Relaxed structures: MgCd3SeTe3

In MgCd3SeTe3, every Cd atom was replaced by Be, Zn or Hg. Each began in the structure of MgCd3SeTe3, and the atoms and the lattice relaxed within its symmetry.

MgCd3SeTe3 (R3m), relaxed in PBEsol (VASP):
{"group": "R3m", "cell": {"a": 4.504, "c": 44.018}, "sites": [["Cd", "3a", 0, 0, 0.5018], ["Cd", "3a", 0, 0, 0.7487], ["Cd", "3a", 0, 0, 0.9953], ["Mg", "3a", 0, 0, 0.2547], ["Se", "3a", 0, 0, 0.9352], ["Te", "3a", 0, 0, 0.1913], ["Te", "3a", 0, 0, 0.4381], ["Te", "3a", 0, 0, 0.6849]]}

MgCd3SeTe3 (R3m), relaxed in SG4 (VASP):
{"group": "R3m", "cell": {"a": 4.502, "c": 44.007}, "sites": [["Cd", "3a", 0, 0, 0.5019], ["Cd", "3a", 0, 0, 0.7487], ["Cd", "3a", 0, 0, 0.9951], ["Mg", "3a", 0, 0, 0.2548], ["Se", "3a", 0, 0, 0.935], ["Te", "3a", 0, 0, 0.1915], ["Te", "3a", 0, 0, 0.4381], ["Te", "3a", 0, 0, 0.6849]]}

MgCd3SeTe3 (R3m), relaxed in LDA (SIESTA):
{"group": "R3m", "cell": {"a": 4.469, "c": 43.598}, "sites": [["Cd", "3a", 0, 0, 0.0045], ["Cd", "3a", 0, 0, 0.2513], ["Cd", "3a", 0, 0, 0.4984], ["Mg", "3a", 0, 0, 0.7452], ["Se", "3a", 0, 0, 0.0647], ["Te", "3a", 0, 0, 0.315], ["Te", "3a", 0, 0, 0.5621], ["Te", "3a", 0, 0, 0.8089]]}

MgBe3SeTe3 (R3m), relaxed in SG4 (VASP):
{"group": "R3m", "cell": {"a": 4.005, "c": 39.663}, "sites": [["Be", "3a", 0, 0, 0.0007], ["Be", "3a", 0, 0, 0.4963], ["Be", "3a", 0, 0, 0.7487], ["Mg", "3a", 0, 0, 0.2534], ["Se", "3a", 0, 0, 0.945], ["Te", "3a", 0, 0, 0.183], ["Te", "3a", 0, 0, 0.4352], ["Te", "3a", 0, 0, 0.6877]]}

MgZn3SeTe3 (R3m), relaxed in PBEsol (VASP):
{"group": "R3m", "cell": {"a": 4.277, "c": 41.812}, "sites": [["Mg", "3a", 0, 0, 0.7456], ["Se", "3a", 0, 0, 0.0606], ["Te", "3a", 0, 0, 0.314], ["Te", "3a", 0, 0, 0.5635], ["Te", "3a", 0, 0, 0.8126], ["Zn", "3a", 0, 0, 0.0019], ["Zn", "3a", 0, 0, 0.2511], ["Zn", "3a", 0, 0, 0.5006]]}

MgZn3SeTe3 (R3m), relaxed in SG4 (VASP):
{"group": "R3m", "cell": {"a": 4.273, "c": 41.761}, "sites": [["Mg", "3a", 0, 0, 0.2544], ["Se", "3a", 0, 0, 0.9393], ["Te", "3a", 0, 0, 0.1875], ["Te", "3a", 0, 0, 0.4366], ["Te", "3a", 0, 0, 0.686], ["Zn", "3a", 0, 0, 0.4994], ["Zn", "3a", 0, 0, 0.7489], ["Zn", "3a", 0, 0, 0.998]]}

MgHg3SeTe3 (R3m), relaxed in PBEsol (VASP):
{"group": "R3m", "cell": {"a": 4.527, "c": 43.993}, "sites": [["Hg", "3a", 0, 0, 0.502], ["Hg", "3a", 0, 0, 0.7489], ["Hg", "3a", 0, 0, 0.9954], ["Mg", "3a", 0, 0, 0.2551], ["Se", "3a", 0, 0, 0.9343], ["Te", "3a", 0, 0, 0.1912], ["Te", "3a", 0, 0, 0.4381], ["Te", "3a", 0, 0, 0.6848]]}

MgHg3SeTe3 (R3m), relaxed in SG4 (VASP):
{"group": "R3m", "cell": {"a": 4.523, "c": 43.94}, "sites": [["Hg", "3a", 0, 0, 0.0047], ["Hg", "3a", 0, 0, 0.2511], ["Hg", "3a", 0, 0, 0.4979], ["Mg", "3a", 0, 0, 0.7448], ["Se", "3a", 0, 0, 0.0658], ["Te", "3a", 0, 0, 0.3152], ["Te", "3a", 0, 0, 0.5619], ["Te", "3a", 0, 0, 0.8086]]}

MgHg3SeTe3 (R3m), relaxed in LDA (SIESTA):
{"group": "R3m", "cell": {"a": 4.506, "c": 43.356}, "sites": [["Hg", "3a", 0, 0, 0.5027], ["Hg", "3a", 0, 0, 0.7491], ["Hg", "3a", 0, 0, 0.9949], ["Mg", "3a", 0, 0, 0.2557], ["Se", "3a", 0, 0, 0.9337], ["Te", "3a", 0, 0, 0.1913], ["Te", "3a", 0, 0, 0.4381], ["Te", "3a", 0, 0, 0.6845]]}

MgZn3SeTe3 (R3m), held on the lattice of MgCd3SeTe3, relaxed in PBEsol (VASP):
{"group": "R3m", "cell": {"a": 4.504, "c": 44.018}, "sites": [["Mg", "3a", 0, 0, 0.2547], ["Se", "3a", 0, 0, 0.9403], ["Te", "3a", 0, 0, 0.1867], ["Te", "3a", 0, 0, 0.4363], ["Te", "3a", 0, 0, 0.686], ["Zn", "3a", 0, 0, 0.499], ["Zn", "3a", 0, 0, 0.7488], ["Zn", "3a", 0, 0, 0.9983]]}

MgZn3SeTe3 (R3m), held on the lattice of MgCd3SeTe3, relaxed in SG4 (VASP):
{"group": "R3m", "cell": {"a": 4.502, "c": 44.007}, "sites": [["Mg", "3a", 0, 0, 0.7453], ["Se", "3a", 0, 0, 0.0598], ["Te", "3a", 0, 0, 0.314], ["Te", "3a", 0, 0, 0.5637], ["Te", "3a", 0, 0, 0.8132], ["Zn", "3a", 0, 0, 0.0017], ["Zn", "3a", 0, 0, 0.2512], ["Zn", "3a", 0, 0, 0.501]]}
